Computed properties of Ta3Nb3Ru2C4 (P-3m1)

Ta3Nb3Ru2C4 was derived from Ta3Nb3Al2C4 (P-3m1; itself made from Ta3AlC2 by substitution) by replacing Al by Ru.

PBE: plane-wave DFT (GPAW), gave the structure
MACE-MPA-0: machine-learned potential, relaxed for itself
r2SCAN: meta-GGA DFT (VASP), at the PBE geometry

Computing times, on virtual CPUs of a shared server
Method | k-points | One run
PBE (GPAW) | 12×12×2 | 2 min on 8 CPUs
r2SCAN (VASP) | 12×12×2 | not given
MACE-MPA-0 | n/a | under 1 s on 1 CPU
One run is the wall time to compute the 12-atom cell from scratch, at fixed geometry with those k-points, plus any analysis of its bands, orbitals and charges, which differs between methods.

The density of states is a broadened average over interpolated bands, and can be 20% or more from the value at the Fermi level itself. The formation energy's elemental references include diamond-cubic C.

Property | Method and value
Formation energy (eV/atom) | PBE gives −0.491, MACE-MPA-0 gives −0.447
Volume per atom (Å³) | PBE gives 13.09, MACE-MPA-0 gives 13.17
Bulk modulus (GPa) | MACE-MPA-0 gives 257
Density of states within 0.4 eV of E_F (states/eV per atom) | PBE gives 0.56, r2SCAN gives 0.51

It has no band gap in PBE, and the states at the Fermi level are mainly Ru d, Nb d and Ta d.

At 0 K, MACE-MPA-0 finds no imaginary vibration in a supercell of 48 atoms.

The crystal is trigonal (P-3m1). Its primitive cell in extended XYZ format, in Å:
12
Lattice="3.1249 0 0 -1.5624 2.7062 0 0 0 18.5809" pbc="T T T"
C 1.562 0.902 7.959
C 1.562 0.902 1.341
C 0 1.804 10.622
C 0 1.804 17.24
Ru 0 0 4.656
Ru 0 0 13.925
Nb 0 1.804 2.526
Nb 1.562 0.902 16.055
Nb 0 0 0
Ta 1.562 0.902 11.849
Ta 0 1.804 6.731
Ta 0 0 9.29